Relaxed structures: TiO2

Biaxial strain was applied to TiO2 in the (001) plane. Positive strain is tensile. The atoms and the rest of the lattice relaxed, so that the only stress is the imposed one.

TiO2 (Pbca), -1.5% biaxial strain in the (001) plane, relaxed in PBE (VASP):
{"group": "Pbca", "cell": {"a": 5.101, "b": 9.125, "c": 5.589}, "sites": [["O", "8c", 0.035, 0.7312, 0.889], ["O", "8c", 0.1873, 0.5097, 0.6466], ["Ti", "8c", 0.1384, 0.1289, 0.9067]]}

TiO2 (Pbca), -3% biaxial strain in the (001) plane, relaxed in PBE (VASP):
{"group": "Pbca", "cell": {"a": 5.023, "b": 8.986, "c": 5.673}, "sites": [["O", "8c", 0.0342, 0.7329, 0.886], ["O", "8c", 0.1918, 0.5093, 0.6447], ["Ti", "8c", 0.1385, 0.1289, 0.9061]]}

TiO2 (Pbca), -4.5% biaxial strain in the (001) plane, relaxed in PBE (VASP):
{"group": "Pbca", "cell": {"a": 4.945, "b": 8.847, "c": 5.758}, "sites": [["O", "8c", 0.0337, 0.7349, 0.8827], ["O", "8c", 0.1968, 0.5089, 0.6425], ["Ti", "8c", 0.1383, 0.1289, 0.9053]]}

TiO2 (Pbca), -4.5% biaxial strain in the (001) plane, other dimensions held, relaxed in PBE (VASP):
{"group": "Pbca", "cell": {"a": 4.945, "b": 8.847, "c": 5.506}, "sites": [["O", "8c", 0.0401, 0.7374, 0.8788], ["O", "8c", 0.1997, 0.509, 0.6445], ["Ti", "8c", 0.1364, 0.1294, 0.9015]]}
